Crystal record: Mn8Cr (I4/mmm)

This crystal was modelled from V8Cr (I4/mmm) by replacing V by Mn.

We optimised the atoms and lattice with plane-wave PBEsol in our DFT code, keeping the symmetry. For comparison we relaxed it with the machine-learned potential PET-OMat-S.

Computing times, on virtual CPUs of a shared AMD EPYC server
Method | k-points | One run
PBEsol (our DFT code) | 10×10×10 | 1.8 min on 2 CPUs
MS1 (VASP) | 10×10×10 | not given
PET-OMat-S | n/a | under 1 s on 1 CPU
PBEsol+DMFT (w2dynamics) | 14×14×14 | not given
One run is the wall time to compute the 9-atom cell from scratch, at fixed geometry with those k-points, plus any analysis of its bands, orbitals and charges, which differs between methods. DMFT's k-points and times are for primitive cells, which can have fewer atoms, and one run covers its bands and all the iterations of its loop.

A machine-learned potential finds that this structure, once disturbed, distorts and gains at least 41 meV per atom. The formation energy's elemental references include antiferromagnetic fcc Mn. The density of states is a broadened average over interpolated bands, and can be 20% or more from the value at the Fermi level itself. Bulk Mn8Cr was computed with parallel spins. At its relaxed geometry under PBEsol, one antiparallel start ends within 15 meV per magnetic atom, so the true order is left open.

The crystal is tetragonal (I4/mmm). Its primitive cell in fractional coordinates:
a, b, c = 2.761, 6.027, 6.027 Å; α, β, γ = 93.01°, 103.24°, 76.76°
Mn 0.6651 0 0.3302
Mn 0.3349 0 0.6698
Mn 0.3349 0.3302 0
Mn 0.6651 0.6698 0
Mn 0.6654 0.3346 0.6654
Mn 0.3346 0.6654 0.3346
Mn 0 0.6654 0.6654
Mn 0 0.3346 0.3346
Cr 0 0 0

At 0 K, PBEsol finds it unstable, with imaginary vibration at the zone centre (down to 136i cm⁻¹). In PBEsol it is unstable against its elements.

Property | Method and value
Formation energy (eV/atom) | PBEsol gives 0.072, PET-OMat-S gives 0.050
Spin moment per atom (μB) | PBEsol gives 0.54
Volume per atom (Å³) | PBEsol gives 10.56, PET-OMat-S gives 11.23
Density of states at E_F (states/eV per atom) | PBEsol gives 1.78
Highest phonon at Γ (cm⁻¹) | PBEsol gives 296, PET-OMat-S gives 257

It has no band gap in PBEsol, and the states at the Fermi level are mainly Mn d. r2SCAN in the program GPAW has no result, as it didn't converge within the allowed steps. The hybrid HSE06 in our DFT code has no result, as its electronic state failed the program's own checks. Dynamical mean-field theory (PBEsol+DMFT in w2dynamics; U = 4.5 eV and J = 0.7 eV on Cr d; U = 6 eV and J = 0.76 eV on Mn d) describes the paramagnet at 600 K. Such results depend on U and J. The paramagnet is a metal whose quasiparticles are damped, so its mass enhancement is rough. It has a mass enhancement of 2.1 and unscreened d moments of up to 1.1 μB.